V12SnAs3 (Fm-3)

This crystal was built from V3Ge (Pm-3n) by replacing 75% of the Ge by As in an ordered pattern, then replacing Ge by Sn.

Method
The geometry is from r2SCAN (VASP, 500 eV cutoff) under symmetry constraints. Values from PBEsol (GPAW) and the machine-learned potential PET-MAD-S 1.6 follow a separate relaxation.

Computing times, on virtual CPUs of a shared AMD EPYC server
Method | k-points | One run
r2SCAN (VASP) | 7×7×7 | not given
PBEsol (GPAW) | 7×7×7 | 7.6 min on 8 CPUs
PET-MAD-S 1.6 | n/a | under 1 s on 1 CPU
PBEsol+DMFT (w2dynamics) | 6×6×6 | not given
One run is the wall time to compute the 16-atom cell from scratch, at fixed geometry with those k-points, plus any analysis of its bands, orbitals and charges, which differs between methods. DMFT's k-points and times are for primitive cells, which can have fewer atoms, and one run covers its bands and all the iterations of its loop.

The density of states is a broadened average over interpolated bands, and can be 20% or more from the value at the Fermi level itself.

Structure
Cubic, Fm-3 (No. 202), with a = 9.538 Å
V 48h (0, 0.256, 0.128)
As 8c (1/4, 1/4, 1/4), 4b (0, 0, 1/2)
Sn 4a (0, 0, 0)

Properties
Formation energy (eV/atom): r2SCAN gives −0.414, PBEsol gives −0.407, PET-MAD-S 1.6 gives −0.416
Volume per atom (Å³): r2SCAN gives 13.56, PBEsol gives 13.35, PET-MAD-S 1.6 gives 13.54
Bulk modulus (GPa): PET-MAD-S 1.6 gives 186
Density of states within 0.4 eV of E_F (states/eV per atom): r2SCAN gives 0.84, PBEsol gives 0.94

It has no band gap in r2SCAN, and the states at the Fermi level are mainly V d. Dynamical mean-field theory (PBEsol+DMFT in w2dynamics; U = 4.9 eV and J = 0.64 eV on V d; a static U of 2 eV on As p) describes the paramagnet at 600 K. Such results depend on U and J, and some true Mott insulators stay metals. The paramagnet is a Fermi liquid. It has a mass enhancement of 1.3 and no large unscreened d moment.

Stability
At 0 K, PET-MAD-S 1.6 finds no imaginary vibration at the zone centre.